Tetragonal LuAsSb from first principles

This crystal was built from UAsSb (P4/nmm) by replacing U by Ce, then replacing Ce by Lu.

Method
PBEsol: plane-wave DFT (our DFT code), gave the structure
HSE06: hybrid DFT (our DFT code), relaxed for itself
HSE12s+SOC: hybrid DFT (our DFT code), relaxed for itself

Computing times, on virtual CPUs of a shared AMD EPYC server
Method | k-points | One run
PBEsol (our DFT code) | 9×9×4 | 43 s on 1 CPU
r2SCAN (VASP) | 9×9×4 | not given
HSE06 (our DFT code) | 7×7×3 | 1.7 min on 4 CPUs
HSE12s+SOC (our DFT code) | 7×7×3 | 4.1 min on 16 CPUs
One run is the wall time to compute the 6-atom cell from scratch, at fixed geometry with those k-points, plus any analysis of its bands, orbitals and charges, which differs between methods.

A machine-learned potential finds that this structure, once disturbed, distorts and gains at least 106 meV per atom. PBEsol: This metal's shear constants change too much with the k-mesh or smearing to give. HSE06 tends to make a metal's bands too wide and its moments too large, so a GGA is often nearer to measurement. HSE12s+SOC tends to make a metal's bands too wide and its moments too large, so a GGA is often nearer to measurement. HSE12s is a refit of the screened hybrid HSE06, with more exact exchange of half the range. The density of states is a broadened average over interpolated bands, and can be 20% or more from the value at the Fermi level itself.

Structure
The crystal is tetragonal (P4/nmm). Its primitive cell in extended XYZ format, in Å:
6
Lattice="4.1276 0 0 0 4.1276 0 0 0 8.1311" pbc="T T T"
As 0 2.064 2.786
As 2.064 0 5.345
Sb 2.064 2.064 0
Sb 0 0 0
Lu 0 2.064 5.562
Lu 2.064 0 2.569

Properties
Formation energy (eV/atom): PBEsol gives −0.689, HSE06 gives −0.748
Volume per atom (Å³): PBEsol gives 23.09, HSE06 gives 24.08, HSE12s+SOC gives 24.17
Bulk modulus (GPa): PBEsol gives 74
Density of states at E_F (states/eV per atom): PBEsol gives 0.59, HSE06 gives 0.56, HSE12s+SOC gives 0.55

It has no band gap in PBEsol, and the states at the Fermi level are mainly As p, Sb p and Lu d. It has none in HSE06 or HSE12s+SOC either. With 12×12×6 k-points in place of 9×9×4, PBEsol gives a density of states at E_F of 0.65 states/eV per atom. TM in the program VASP has no result, as its relaxation didn't settle in 14 steps.

Stability
At 0 K, PBEsol finds no imaginary vibration at the zone centre, though r2SCAN in the program VASP finds it unstable, with imaginary vibration at the zone centre (down to 28i cm⁻¹).